Relaxed structures: TiSi2

Biaxial strain was applied to TiSi2 in the (001) plane. Positive strain is tensile. The atoms and the rest of the lattice relaxed, so that the only stress is the imposed one.

TiSi2 (Fddd), +0.5% biaxial strain in the (001) plane, relaxed in PBE (GPAW):
{"group": "Fddd", "origin": 2, "cell": {"a": 4.836, "b": 8.318, "c": 8.557}, "sites": [["Si", "16f", 0.125, 0.2882, 0.125], ["Ti", "8b", 0.125, 0.125, 0.625]]}

TiSi2 (Fddd), +1% biaxial strain in the (001) plane, relaxed in PBE (GPAW):
{"group": "Fddd", "origin": 2, "cell": {"a": 4.86, "b": 8.36, "c": 8.547}, "sites": [["Si", "16f", 0.125, 0.2883, 0.125], ["Ti", "8b", 0.125, 0.125, 0.625]]}

TiSi2 (Fddd), +1.5% biaxial strain in the (001) plane, relaxed in PBE (GPAW):
{"group": "Fddd", "origin": 2, "cell": {"a": 4.885, "b": 8.401, "c": 8.537}, "sites": [["Si", "16f", 0.125, 0.2884, 0.125], ["Ti", "8b", 0.125, 0.125, 0.625]]}

TiSi2 (Fddd), +1.5% biaxial strain in the (001) plane, other dimensions held, relaxed in PBE (GPAW):
{"group": "Fddd", "origin": 2, "cell": {"a": 4.885, "b": 8.401, "c": 8.568}, "sites": [["Si", "16f", 0.125, 0.2882, 0.125], ["Ti", "8b", 0.125, 0.125, 0.625]]}
